Relaxed structures: Cs2TlAs

Films of Cs2TlAs with (010) faces were cut to different thicknesses. Each has the bulk's composition, and bare surfaces. Indices refer to the conventional cell of the ordered crystal (Amm2). The in-plane lattice was held at the bulk's, and all atoms relaxed.

Cs2TlAs (Amm2), relaxed in HSE06 (VASP):
{"group": "Amm2", "cell": {"a": 4.465, "b": 5.744, "c": 14.02}, "sites": [["As", "2b", 0.5, 0, 0.4237], ["Cs", "2a", 0, 0, 0], ["Cs", "2b", 0.5, 0, 0.7005], ["Tl", "2a", 0, 0, 0.3035]]}

The (010) surface of Cs2TlAs (Amm2), 5.6 Å film, relaxed in HSE06 (VASP):
8
Lattice="14.0189 0 0 0 4.4643 0 0 0 15.7985" pbc="T T F"
Cs 7.643 0 5.415
Cs 1.968 2.232 6.637
As 5.885 2.232 7.309
Tl 11.528 0 7.516
Tl 4.519 0 8.282
As 12.895 2.232 8.489
Cs 8.977 2.232 9.161
Cs 0.634 0 10.384

The (010) surface of Cs2TlAs (Amm2), 5.6 Å film, relaxed in PBEsol (GPAW):
8
Lattice="13.7438 0 0 0 4.407 0 0 0 15.7985" pbc="T T F"
Cs 7.589 0 5.506
Cs 1.895 2.204 6.592
As 5.77 2.204 7.313
Tl 11.24 0 7.586
Tl 4.368 0 8.212
As 12.642 2.204 8.486
Cs 8.767 2.204 9.207
Cs 0.717 0 10.292

The (010) surface of Cs2TlAs (Amm2), 5.6 Å film, relaxed in r2SCAN (VASP):
8
Lattice="13.9714 0 0 0 4.464 0 0 0 15.7985" pbc="T T F"
Cs 7.648 0 5.428
Cs 1.968 2.232 6.619
As 5.855 2.232 7.323
Tl 11.462 0 7.495
Tl 4.476 0 8.303
As 12.841 2.232 8.475
Cs 8.953 2.232 9.18
Cs 0.662 0 10.37

The (010) surface of Cs2TlAs (Amm2), 8.4 Å film, relaxed in HSE06 (VASP):
12
Lattice="14.0189 0 0 0 4.4643 0 0 0 18.597" pbc="T T F"
Cs 2.192 2.232 6.06
Tl 11.333 0 6.246
As 12.921 2.232 6.649
Cs 7.253 0 6.713
Cs 0.098 0 9.298
Tl 4.26 0 9.298
As 6.03 2.232 9.298
Cs 10.298 2.232 9.298
Cs 7.253 0 11.884
As 12.921 2.232 11.948
Tl 11.333 0 12.351
Cs 2.192 2.232 12.537

The (010) surface of Cs2TlAs (Amm2), 8.4 Å film, relaxed in PBEsol (GPAW):
12
Lattice="13.7438 0 0 0 4.407 0 0 0 18.597" pbc="T T F"
Cs 2.268 2.204 6.335
Tl 11.084 0 6.375
As 12.666 2.204 6.709
Cs 7.101 0 6.754
Cs 0.082 0 9.298
Tl 4.136 0 9.298
As 5.902 2.204 9.298
Cs 9.999 2.204 9.298
Cs 7.101 0 11.843
As 12.666 2.204 11.888
Tl 11.084 0 12.222
Cs 2.268 2.204 12.262

The (010) surface of Cs2TlAs (Amm2), 8.4 Å film, relaxed in r2SCAN (VASP):
12
Lattice="13.9714 0 0 0 4.464 0 0 0 18.597" pbc="T T F"
Cs 2.264 2.232 6.219
Tl 11.28 0 6.298
Cs 7.223 0 6.701
As 12.877 2.232 6.661
Cs 0.087 0 9.298
Tl 4.215 0 9.298
As 5.988 2.232 9.298
Cs 10.206 2.232 9.298
Cs 7.223 0 11.896
As 12.877 2.232 11.936
Tl 11.28 0 12.299
Cs 2.264 2.232 12.378

The (010) surface of Cs2TlAs (Amm2), 11.2 Å film, relaxed in HSE06 (VASP):
16
Lattice="14.0189 0 0 0 4.4643 0 0 0 21.3954" pbc="T T F"
Cs 7.433 0 6.099
Cs 2.134 2.232 6.381
Tl 11.42 0 6.634
As 12.924 2.232 7.423
As 5.892 2.232 8.33
Tl 4.261 0 8.763
Cs 9.971 2.232 9.446
Cs 0.014 0 9.896
Cs 7.024 0 11.499
Cs 2.961 2.232 11.949
Tl 11.271 0 12.632
As 12.902 2.232 13.065
As 5.914 2.232 13.972
Tl 4.411 0 14.762
Cs 9.143 2.232 15.014
Cs 0.424 0 15.296

The (010) surface of Cs2TlAs (Amm2), 11.2 Å film, relaxed in PBEsol (GPAW):
16
Lattice="13.7438 0 0 0 4.407 0 0 0 21.3954" pbc="T T F"
Cs 7.285 0 6.236
Cs 2.149 2.204 6.464
Tl 11.142 0 6.794
As 12.676 2.204 7.462
As 5.792 2.204 8.474
Tl 4.142 0 8.831
Cs 9.759 2.204 9.532
Cs 0.043 0 9.908
Cs 6.914 0 11.487
Cs 2.887 2.204 11.863
Tl 11.014 0 12.565
As 12.664 2.204 12.921
As 5.804 2.204 13.933
Tl 4.271 0 14.602
Cs 9.021 2.204 14.931
Cs 0.413 0 15.16

The (010) surface of Cs2TlAs (Amm2), 11.2 Å film, relaxed in r2SCAN (VASP):
16
Lattice="13.9714 0 0 0 4.464 0 0 0 21.3954" pbc="T T F"
Cs 7.408 0 6.122
Cs 2.164 2.232 6.386
Tl 11.356 0 6.719
As 12.892 2.232 7.441
As 5.868 2.232 8.382
Tl 4.216 0 8.789
Cs 9.925 2.232 9.499
Cs 0.036 0 9.933
Cs 7.022 0 11.462
Cs 2.94 2.232 11.896
Tl 11.201 0 12.606
As 12.854 2.232 13.014
As 5.907 2.232 13.955
Tl 4.37 0 14.676
Cs 9.15 2.232 15.009
Cs 0.422 0 15.274
